Relaxed structures: ScInN2

A uniaxial stress strained ScInN2 along [1-100]. Positive strain is tensile. Indices refer to the conventional cell of the ordered crystal (R-3m). On the cubic axes of the simpler crystal in which Sc and In aren't told apart, [1-100] is of the type <211>. The atoms and the rest of the lattice relaxed, so that the only stress is the imposed one.

ScInN2 (R-3m), -1.2% uniaxial strain along [1-100], relaxed in PBE (VASP):
{"group": "C2/m", "cell": {"a": 5.623, "b": 3.297, "c": 5.582, "beta": 109.32}, "sites": [["In", "2d", 0, 0.5, 0.5], ["N", "4i", 0.2451, 0.5, 0.2367], ["Sc", "2a", 0, 0, 0]]}

ScInN2 (R-3m), +1.2% uniaxial strain along [1-100], relaxed in PBE (VASP):
{"group": "C2/m", "cell": {"a": 5.759, "b": 3.275, "c": 5.596, "beta": 110.43}, "sites": [["In", "2d", 0, 0.5, 0.5], ["N", "4i", 0.2461, 0.5, 0.2366], ["Sc", "2a", 0, 0, 0]]}

ScInN2 (R-3m), +2.4% uniaxial strain along [1-100], relaxed in PBE (VASP):
{"group": "C2/m", "cell": {"a": 5.828, "b": 3.265, "c": 5.608, "beta": 111.06}, "sites": [["In", "2d", 0, 0.5, 0.5], ["N", "4i", 0.2466, 0.5, 0.2365], ["Sc", "2a", 0, 0, 0]]}

ScInN2 (R-3m), +2.4% uniaxial strain along [1-100], other dimensions held, relaxed in PBE (VASP):
{"group": "C2/m", "cell": {"a": 5.828, "b": 3.286, "c": 5.603, "beta": 110.29}, "sites": [["In", "2d", 0, 0.5, 0.5], ["N", "4i", 0.2455, 0.5, 0.2365], ["Sc", "2a", 0, 0, 0]]}
